Relaxed structures: Pt2NiZn

In Pt2NiZn, one Pt atom in 16 was replaced by Ir or Au. All runs used one cell of 32 atoms, in which the atoms and the lattice relaxed.

Ir substituting for Pt in Pt2NiZn (I4/mmm), 1 in 16, spin-polarized, relaxed in r2SCAN:
{"group": "I-4m2", "cell": {"a": 7.858, "c": 14.153}, "sites": [["Ir", "2d", 0, 0.5, 0.75], ["Ni", "8i", 0, 0.2502, 0.3745], ["Ni", "8i", 0, 0.255, 0.8745], ["Pt", "2a", 0, 0, 0], ["Pt", "2b", 0, 0, 0.5], ["Pt", "2c", 0, 0.5, 0.25], ["Pt", "4e", 0, 0, 0.2504], ["Pt", "4f", 0, 0.5, 0.0019], ["Pt", "8g", 0.2492, 0.2492, 0], ["Pt", "8h", 0.2484, 0.2516, 0.75], ["Zn", "8i", 0, 0.2493, 0.1258], ["Zn", "8i", 0, 0.2503, 0.6245]]}

Ir substituting for Pt in Pt2NiZn (I4/mmm), 1 in 16, spin-polarized, relaxed in PBEsol:
{"group": "I-4m2", "cell": {"a": 7.776, "c": 14.16}, "sites": [["Ir", "2d", 0, 0.5, 0.75], ["Ni", "8i", 0, 0.2496, 0.3742], ["Ni", "8i", 0, 0.2556, 0.8746], ["Pt", "2a", 0, 0, 0], ["Pt", "2b", 0, 0, 0.5], ["Pt", "2c", 0, 0.5, 0.25], ["Pt", "4e", 0, 0, 0.2499], ["Pt", "4f", 0, 0.5, 0.002], ["Pt", "8g", 0.2495, 0.2495, 0], ["Pt", "8h", 0.2483, 0.2517, 0.75], ["Zn", "8i", 0, 0.2493, 0.1257], ["Zn", "8i", 0, 0.2498, 0.6243]]}

Au substituting for Pt in Pt2NiZn (I4/mmm), 1 in 16, spin-polarized, relaxed in r2SCAN:
{"group": "I-4m2", "cell": {"a": 7.874, "c": 14.2}, "sites": [["Au", "2d", 0, 0.5, 0.75], ["Ni", "8i", 0, 0.2468, 0.8756], ["Ni", "8i", 0, 0.2509, 0.3754], ["Pt", "2a", 0, 0, 0], ["Pt", "2b", 0, 0, 0.5], ["Pt", "2c", 0, 0.5, 0.25], ["Pt", "4e", 0, 0, 0.2485], ["Pt", "4f", 0, 0.5, 0.5028], ["Pt", "8g", 0.2495, 0.2495, 0.5], ["Pt", "8h", 0.2485, 0.2515, 0.25], ["Zn", "8i", 0, 0.2458, 0.6247], ["Zn", "8i", 0, 0.2506, 0.124]]}

Au substituting for Pt in Pt2NiZn (I4/mmm), 1 in 16, spin-polarized, relaxed in PBEsol:
{"group": "I-4m2", "cell": {"a": 7.792, "c": 14.185}, "sites": [["Au", "2d", 0, 0.5, 0.75], ["Ni", "8i", 0, 0.2469, 0.8753], ["Ni", "8i", 0, 0.251, 0.3756], ["Pt", "2a", 0, 0, 0], ["Pt", "2b", 0, 0, 0.5], ["Pt", "2c", 0, 0.5, 0.25], ["Pt", "4e", 0, 0, 0.2494], ["Pt", "4f", 0, 0.5, 0.5022], ["Pt", "8g", 0.25, 0.25, 0.5], ["Pt", "8h", 0.2482, 0.2518, 0.25], ["Zn", "8i", 0, 0.2467, 0.6248], ["Zn", "8i", 0, 0.2505, 0.1242]]}
